Mo2CGe (P-6m2)

Mo2CGe was modelled from Mo2CSi (P-6m2; itself made from WC by substitution) by replacing Si by Ge.

How was it computed?
Structure relaxed by PBEsol in our DFT code. Relaxed separately: the machine-learned potential SevenNet-l3i5.

Computing times, on virtual CPUs of a shared Intel Xeon (Granite Rapids) server
Method | k-points | One run
PBEsol (our DFT code) | 15×15×6 | 26 s on 1 CPU
r2SCAN (our DFT code) | 15×15×6 | 21 s on 1 CPU
SevenNet-l3i5 | n/a | under 1 s on 1 CPU
One run is the wall time to compute the 4-atom cell from scratch, at fixed geometry with those k-points, plus any analysis of its bands, orbitals and charges, which differs between methods.

The formation energy's elemental references include diamond-cubic C. The plasma energy is the unscreened one, from the bands' slopes on the Fermi surface, which was sampled on a fine grid of its own, and not on the k-mesh. It is not the plasmon's energy, which is shifted by transitions between bands. Among metals that have been measured, Drude fits to optical data mostly come within 10% of such values for simple and noble metals. They are up to about 40% lower for transition metals and their compounds, and lower still for strongly correlated ones. The mean over directions is a root mean square. The resistivity is only the part that phonons cause in a perfect, ordered crystal, by the Boltzmann equation with harmonic phonons and no thermal expansion. ABINIT's is scaled to our DFT code's plasma energy. In tests, half of 39 compounds measured 1.2 to 2 times PBEsol's, in part from their defects. A third measured more, carbides often several times as much, and a few somewhat less. The mean over directions is the inverse of the mean conductivity, and is near a polycrystal's value.

Where are the atoms?
The crystal is hexagonal (P-6m2). Its primitive cell in fractional coordinates:
a, b, c = 2.979, 2.979, 6.608 Å; α, β, γ = 90°, 90°, 120°
C 0.6667 0.3333 0.5
Ge 0.6667 0.3333 0
Mo 0 0 0.7072
Mo 0 0 0.2928

What does the calculation predict?
Formation energy (eV/atom): PBEsol gives −0.068, SevenNet-l3i5 gives −0.097
Volume per atom (Å³): PBEsol gives 12.69, SevenNet-l3i5 gives 13.29
Resistivity from phonons at 300 K (mean over directions), in μΩ cm: PBEsol gives 21.1
Drude plasma energy (mean over directions), in eV: PBEsol gives 4.12

It has no band gap in PBEsol, and the states at the Fermi level are mainly Mo d.

What is known of its stability?
At 0 K, PBEsol finds no imaginary vibration in a supercell of 72 atoms.